Relaxed structures: Au2Ag3

In Au2Ag3, one Ag atom in 15 (next to 8 Ag and 4 Au) was replaced by Li, Cd or In. All runs used one cell of 25 atoms, in which the atoms and the lattice relaxed.

Au2Ag3 (I4/mmm), relaxed in r2SCAN:
{"group": "I4/mmm", "cell": {"a": 2.888, "c": 20.77}, "sites": [["Ag", "2a", 0, 0, 0], ["Ag", "4e", 0, 0, 0.2004], ["Au", "4e", 0, 0, 0.3999]]}

Au2Ag3 (I4/mmm), relaxed in HSE06:
{"group": "I4/mmm", "cell": {"a": 2.899, "c": 20.894}, "sites": [["Ag", "2a", 0, 0, 0], ["Ag", "4e", 0, 0, 0.2], ["Au", "4e", 0, 0, 0.4001]]}

Li substituting for Ag (next to 8 Ag and 4 Au) in Au2Ag3 (I4/mmm), 1 in 15, relaxed in r2SCAN:
{"group": "I4", "cell": {"a": 6.442, "c": 20.739}, "sites": [["Ag", "2a", 0, 0, 0.5995], ["Ag", "2a", 0, 0, 0.8007], ["Ag", "8c", 0.0991, 0.2983, 0.0988], ["Ag", "8c", 0.1003, 0.2999, 0.3004], ["Ag", "8c", 0.1021, 0.3014, 0.5008], ["Au", "2a", 0, 0, 0.1994], ["Au", "2a", 0, 0, 0.4002], ["Au", "8c", 0.0995, 0.2982, 0.9016], ["Au", "8c", 0.1002, 0.3, 0.7], ["Li", "2a", 0, 0, 0.9936]]}

Li substituting for Ag (next to 8 Ag and 4 Au) in Au2Ag3 (I4/mmm), 1 in 15, relaxed in PBEsol:
{"group": "I4", "cell": {"a": 6.37, "c": 20.493}, "sites": [["Ag", "2a", 0, 0, 0.5994], ["Ag", "2a", 0, 0, 0.8005], ["Ag", "8c", 0.0992, 0.2986, 0.0988], ["Ag", "8c", 0.1002, 0.2999, 0.3003], ["Ag", "8c", 0.1021, 0.3014, 0.5007], ["Au", "2a", 0, 0, 0.1994], ["Au", "2a", 0, 0, 0.4004], ["Au", "8c", 0.0994, 0.2983, 0.9015], ["Au", "8c", 0.1002, 0.2999, 0.6999], ["Li", "2a", 0, 0, 0.9955]]}

Li substituting for Ag (next to 8 Ag and 4 Au) in Au2Ag3 (I4/mmm), 1 in 15, relaxed in HSE06:
{"group": "I4", "cell": {"a": 6.464, "c": 20.875}, "sites": [["Ag", "2a", 0, 0, 0.5998], ["Ag", "2a", 0, 0, 0.8007], ["Ag", "8c", 0.0992, 0.2987, 0.0993], ["Ag", "8c", 0.1003, 0.2998, 0.3004], ["Ag", "8c", 0.1024, 0.3016, 0.5003], ["Au", "2a", 0, 0, 0.1996], ["Au", "2a", 0, 0, 0.4002], ["Au", "8c", 0.0996, 0.2984, 0.9014], ["Au", "8c", 0.1002, 0.3, 0.7002], ["Li", "2a", 0, 0, 0.9936]]}

Cd substituting for Ag (next to 8 Ag and 4 Au) in Au2Ag3 (I4/mmm), 1 in 15, relaxed in r2SCAN:
{"group": "I4", "cell": {"a": 6.502, "c": 20.617}, "sites": [["Ag", "2a", 0, 0, 0.6001], ["Ag", "2a", 0, 0, 0.8], ["Ag", "8c", 0.0975, 0.2991, 0.5005], ["Ag", "8c", 0.1003, 0.2999, 0.2998], ["Ag", "8c", 0.1005, 0.3004, 0.1001], ["Au", "2a", 0, 0, 0.2003], ["Au", "2a", 0, 0, 0.3996], ["Au", "8c", 0.0999, 0.3, 0.7001], ["Au", "8c", 0.1008, 0.3011, 0.8996], ["Cd", "2a", 0, 0, 0.9993]]}

Cd substituting for Ag (next to 8 Ag and 4 Au) in Au2Ag3 (I4/mmm), 1 in 15, relaxed in PBEsol:
{"group": "I4", "cell": {"a": 6.42, "c": 20.436}, "sites": [["Ag", "2a", 0, 0, 0.6001], ["Ag", "2a", 0, 0, 0.8], ["Ag", "8c", 0.0975, 0.2993, 0.5005], ["Ag", "8c", 0.1002, 0.2999, 0.2997], ["Ag", "8c", 0.1006, 0.3006, 0.1002], ["Au", "2a", 0, 0, 0.2001], ["Au", "2a", 0, 0, 0.3996], ["Au", "8c", 0.0999, 0.2999, 0.7001], ["Au", "8c", 0.1008, 0.301, 0.8996], ["Cd", "2a", 0, 0, 0.9999]]}

Cd substituting for Ag (next to 8 Ag and 4 Au) in Au2Ag3 (I4/mmm), 1 in 15, relaxed in HSE06:
{"group": "I4", "cell": {"a": 6.531, "c": 20.71}, "sites": [["Ag", "2a", 0, 0, 0.6006], ["Ag", "2a", 0, 0, 0.8], ["Ag", "8c", 0.0977, 0.299, 0.5], ["Ag", "8c", 0.1003, 0.3, 0.2998], ["Ag", "8c", 0.1004, 0.3003, 0.1006], ["Au", "2a", 0, 0, 0.2005], ["Au", "2a", 0, 0, 0.3994], ["Au", "8c", 0.0999, 0.3, 0.7003], ["Au", "8c", 0.1008, 0.3011, 0.8994], ["Cd", "2a", 0, 0, 0.9988]]}

In substituting for Ag (next to 8 Ag and 4 Au) in Au2Ag3 (I4/mmm), 1 in 15, relaxed in r2SCAN:
{"group": "I4", "cell": {"a": 6.537, "c": 20.486}, "sites": [["Ag", "2a", 0, 0, 0.6006], ["Ag", "2a", 0, 0, 0.7996], ["Ag", "8c", 0.0972, 0.2982, 0.5007], ["Ag", "8c", 0.1004, 0.3009, 0.1005], ["Ag", "8c", 0.1005, 0.3002, 0.2997], ["Au", "2a", 0, 0, 0.2008], ["Au", "2a", 0, 0, 0.3993], ["Au", "8c", 0.1001, 0.3003, 0.7001], ["Au", "8c", 0.1009, 0.3022, 0.8994], ["In", "2a", 0, 0, 0.9981]]}

In substituting for Ag (next to 8 Ag and 4 Au) in Au2Ag3 (I4/mmm), 1 in 15, relaxed in PBEsol:
{"group": "I4", "cell": {"a": 6.431, "c": 20.454}, "sites": [["Ag", "2a", 0, 0, 0.6005], ["Ag", "2a", 0, 0, 0.7996], ["Ag", "8c", 0.0969, 0.2985, 0.5006], ["Ag", "8c", 0.1004, 0.3, 0.2996], ["Ag", "8c", 0.1007, 0.301, 0.1006], ["Au", "2a", 0, 0, 0.2005], ["Au", "2a", 0, 0, 0.3994], ["Au", "8c", 0.1001, 0.3002, 0.7002], ["Au", "8c", 0.1009, 0.3018, 0.8993], ["In", "2a", 0, 0, 0.9991]]}

In substituting for Ag (next to 8 Ag and 4 Au) in Au2Ag3 (I4/mmm), 1 in 15, relaxed in HSE06:
{"group": "I4", "cell": {"a": 6.562, "c": 20.592}, "sites": [["Ag", "2a", 0, 0, 0.601], ["Ag", "2a", 0, 0, 0.7996], ["Ag", "8c", 0.0978, 0.2983, 0.5001], ["Ag", "8c", 0.1003, 0.3006, 0.1009], ["Ag", "8c", 0.1004, 0.3002, 0.2998], ["Au", "2a", 0, 0, 0.2009], ["Au", "2a", 0, 0, 0.3992], ["Au", "8c", 0.0999, 0.3004, 0.7003], ["Au", "8c", 0.1008, 0.302, 0.8993], ["In", "2a", 0, 0, 0.9977]]}
